Computed properties of Nb6AlP (Pm-3)

This crystal was modelled from Nb6AlAs (Pm-3; itself made from V3Si by substitution) by replacing As by P.

How was it computed?
Structure relaxed by PBEsol in the program VASP. Relaxed separately: the machine-learned potential PET-OMAD-S.

Computing times, on virtual CPUs of a shared server
Method | k-points | One run
PBEsol (VASP) | 8×8×8 | not given
MS2 (GPAW) | 8×8×8 | 2 min on 6 CPUs
PET-OMAD-S | n/a | under 1 s on 1 CPU
One run is the wall time to compute the 8-atom cell from scratch, at fixed geometry with those k-points, plus any analysis of its bands, orbitals and charges, which differs between methods.

The density of states is a broadened average over interpolated bands, and can be 20% or more from the value at the Fermi level itself. The formation energy's elemental references include orthorhombic P.

Where are the atoms?
The crystal is cubic (Pm-3). Its primitive cell in extended XYZ format, in Å:
8
Lattice="-5.0703 0 0 0 0 5.0703 0 5.0703 0" pbc="T T T"
Al 0 0 0
P -2.535 2.535 2.535
Nb -3.784 0 2.535
Nb -1.287 0 2.535
Nb 0 2.535 1.287
Nb 0 2.535 3.784
Nb -2.535 3.784 0
Nb -2.535 1.287 0

What is known of its stability?
At 0 K, PET-OMAD-S finds no imaginary vibration in a supercell of 64 atoms.

What does the calculation predict?
Method | Formation energy (eV/atom) | Volume per atom (Å³) | Bulk modulus (GPa) | Density of states at E_F (states/eV per atom)
PBEsol | −0.349 | 16.29 | n/a | 1.10
PET-OMAD-S | −0.325 | 16.32 | 155 | n/a

It has no band gap in PBEsol, and the states at the Fermi level are mainly Nb d.